Crystal record: Mn4HgS4Te (Cm)

This crystal was modelled from Cd4HgS4Te (Cm; itself made from CdS by substitution) by replacing Cd by Mn.

Method
r2SCAN: meta-GGA DFT (VASP), gave the structure
PBEsol: plane-wave DFT (VASP), relaxed for itself
MACE-MPA-0: machine-learned potential, relaxed for itself

Computing times, on virtual CPUs of a shared Intel Xeon server
Method | k-points | One run
r2SCAN (VASP) | 7×7×7 | not given
PBEsol (VASP) | 7×7×7 | not given
MACE-MPA-0 | n/a | under 1 s on 1 CPU
PBEsol+DMFT (w2dynamics) | 8×8×8 | 31 min on 16 CPUs
One run is the wall time to compute the 10-atom cell from scratch, at fixed geometry with those k-points, plus any analysis of its bands, orbitals and charges, which differs between methods. DMFT's k-points and times are for primitive cells, which can have fewer atoms, and one run covers its bands and all the iterations of its loop.

Spin-orbit coupling is left out of the properties listed below, though the crystal holds Hg and Te. The formation energy's elemental references include antiferromagnetic fcc Mn and the S8 molecule. The spins were started parallel, and another order may lie lower.

Properties
Property | r2SCAN | PBEsol | MACE-MPA-0
Band gap (eV) | 0.77 | 0.00 | n/a
Formation energy (eV/atom) | −0.807 | −0.257 | −0.403
Spin moment per atom (μB) | 2.00 | 1.95 | n/a
Volume per atom (Å³) | 24.59 | 23.18 | 24.99

In r2SCAN the valence edge is mainly Mn d, Te p and S p. Dynamical mean-field theory (PBEsol+DMFT in w2dynamics; U = 6 eV and J = 0.76 eV on Mn d; a static U of 3 eV on S p and 2 eV on Te p) describes the paramagnet at 600 K. Such results depend on U and J, and a gap is typically 0.6 eV off. The paramagnet is an insulator, whose gap is set by a wide band with few states. It has a gap of about 1.6 eV and unscreened d moments of up to 4.8 μB.

Stability
At 0 K, MACE-MPA-0 finds no imaginary vibration in a supercell of 80 atoms.

Structure
data_Mn4HgS4Te
_symmetry_space_group_name_H-M 'Cm'
_symmetry_Int_Tables_number 8
_cell_length_a 13.643
_cell_length_b 4.156
_cell_length_c 10.07
_cell_angle_alpha 90
_cell_angle_beta 120.51
_cell_angle_gamma 90
loop_
_atom_site_label
_atom_site_fract_x
_atom_site_fract_y
_atom_site_fract_z
S1 0.2051 0 0.5678
S2 0.4072 0 0.3523
S3 0.783 0 0.9396
S4 0.9888 0 0.7186
Mn1 0.1923 0 0.8032
Mn2 0.3927 0 0.587
Mn3 0.6091 0 0.4375
Mn4 0.8256 0 0.2056
Te1 0.6121 0 0.1677
Hg1 0.9842 0 0.9707